Relaxed structures: YNiIn2

In YNiIn2, a fraction x of the Y atoms was replaced by Lu. Every composition used one cell of 8 atoms with 2 of these sites, and the atoms and the lattice relaxed.

YNiIn2 (Cmcm), relaxed in r2SCAN (our DFT code):
{"group": "Cmcm", "cell": {"a": 4.304, "b": 10.465, "c": 7.315}, "sites": [["In", "8f", 0, 0.3556, 0.5499], ["Ni", "4c", 0, 0.2137, 0.25], ["Y", "4c", 0, 0.0675, 0.75]]}

YNiIn2 (Cmcm), relaxed in PBEsol (our DFT code):
{"group": "Cmcm", "cell": {"a": 4.271, "b": 10.337, "c": 7.264}, "sites": [["In", "8f", 0, 0.3567, 0.5496], ["Ni", "4c", 0, 0.2134, 0.25], ["Y", "4c", 0, 0.0681, 0.75]]}

YNiIn2 (Cmcm), relaxed in SOGGA (VASP):
{"group": "Cmcm", "cell": {"a": 4.261, "b": 10.297, "c": 7.245}, "sites": [["In", "8f", 0, 0.3567, 0.5498], ["Ni", "4c", 0, 0.2135, 0.25], ["Y", "4c", 0, 0.0682, 0.75]]}

YNiIn2 (Cmcm), relaxed in r2SCAN+rVV10 (our DFT code):
{"group": "Cmcm", "cell": {"a": 4.29, "b": 10.409, "c": 7.28}, "sites": [["In", "8f", 0, 0.3559, 0.5498], ["Ni", "4c", 0, 0.2133, 0.25], ["Y", "4c", 0, 0.0678, 0.75]]}

YNiIn2 (Cmcm), relaxed in HSE06 (our DFT code):
{"group": "Cmcm", "cell": {"a": 4.352, "b": 10.412, "c": 7.278}, "sites": [["In", "8f", 0, 0.3549, 0.5491], ["Ni", "4c", 0, 0.2104, 0.25], ["Y", "4c", 0, 0.0667, 0.75]]}

YNiIn2 (Cmcm), relaxed in BLYP (SIESTA):
{"group": "Cmcm", "cell": {"a": 4.402, "b": 10.667, "c": 7.523}, "sites": [["In", "8f", 0, 0.3576, 0.5477], ["Ni", "4c", 0, 0.2119, 0.25], ["Y", "4c", 0, 0.0681, 0.75]]}

YLuNi2In4 (Amm2), relaxed in PBEsol (our DFT code):
{"group": "Amm2", "cell": {"a": 7.268, "b": 4.242, "c": 10.239}, "sites": [["In", "4c", 0.2021, 0, 0.6424], ["In", "4c", 0.3004, 0, 0.357], ["Lu", "2b", 0.5, 0, 0.0679], ["Ni", "2a", 0, 0, 0.2142], ["Ni", "2b", 0.5, 0, 0.7871], ["Y", "2a", 0, 0, 0.9321]]}

YLuNi2In4 (Amm2), relaxed in SOGGA (VASP):
{"group": "Amm2", "cell": {"a": 7.247, "b": 4.233, "c": 10.208}, "sites": [["In", "4c", 0.2018, 0, 0.6425], ["In", "4c", 0.3006, 0, 0.3569], ["Lu", "2b", 0.5, 0, 0.0681], ["Ni", "2a", 0, 0, 0.2142], ["Ni", "2b", 0.5, 0, 0.7869], ["Y", "2a", 0, 0, 0.932]]}

YLuNi2In4 (Amm2), relaxed in r2SCAN+rVV10 (our DFT code):
{"group": "Amm2", "cell": {"a": 7.274, "b": 4.261, "c": 10.293}, "sites": [["In", "4c", 0.2022, 0, 0.6428], ["In", "4c", 0.3008, 0, 0.3564], ["Lu", "2b", 0.5, 0, 0.0679], ["Ni", "2a", 0, 0, 0.2139], ["Ni", "2b", 0.5, 0, 0.7875], ["Y", "2a", 0, 0, 0.9323]]}

YLuNi2In4 (Amm2), relaxed in HSE06 (our DFT code):
{"group": "Amm2", "cell": {"a": 7.268, "b": 4.333, "c": 10.334}, "sites": [["In", "4c", 0.2021, 0, 0.6443], ["In", "4c", 0.2998, 0, 0.355], ["Lu", "2b", 0.5, 0, 0.0662], ["Ni", "2a", 0, 0, 0.211], ["Ni", "2b", 0.5, 0, 0.7907], ["Y", "2a", 0, 0, 0.9334]]}

YLuNi2In4 (Amm2), relaxed in BLYP (SIESTA):
{"group": "Amm2", "cell": {"a": 7.537, "b": 4.372, "c": 10.551}, "sites": [["In", "4c", 0.2043, 0, 0.6417], ["In", "4c", 0.2987, 0, 0.3575], ["Lu", "2b", 0.5, 0, 0.0667], ["Ni", "2a", 0, 0, 0.2135], ["Ni", "2b", 0.5, 0, 0.7893], ["Y", "2a", 0, 0, 0.9322]]}

LuNiIn2 (Cmcm), relaxed in r2SCAN (our DFT code):
{"group": "Cmcm", "cell": {"a": 4.237, "b": 10.241, "c": 7.317}, "sites": [["In", "8f", 0, 0.3572, 0.5491], ["Lu", "4c", 0, 0.0675, 0.75], ["Ni", "4c", 0, 0.2141, 0.25]]}

LuNiIn2 (Cmcm), relaxed in SOGGA (VASP):
{"group": "Cmcm", "cell": {"a": 4.194, "b": 10.124, "c": 7.264}, "sites": [["In", "8f", 0, 0.3577, 0.5493], ["Lu", "4c", 0, 0.0678, 0.75], ["Ni", "4c", 0, 0.2146, 0.25]]}

LuNiIn2 (Cmcm), relaxed in r2SCAN+rVV10 (our DFT code):
{"group": "Cmcm", "cell": {"a": 4.221, "b": 10.188, "c": 7.279}, "sites": [["In", "8f", 0, 0.3575, 0.5491], ["Lu", "4c", 0, 0.0678, 0.75], ["Ni", "4c", 0, 0.2139, 0.25]]}

LuNiIn2 (Cmcm), relaxed in HSE06 (our DFT code):
{"group": "Cmcm", "cell": {"a": 4.31, "b": 10.259, "c": 7.261}, "sites": [["In", "8f", 0, 0.3559, 0.5488], ["Lu", "4c", 0, 0.0663, 0.75], ["Ni", "4c", 0, 0.2103, 0.25]]}
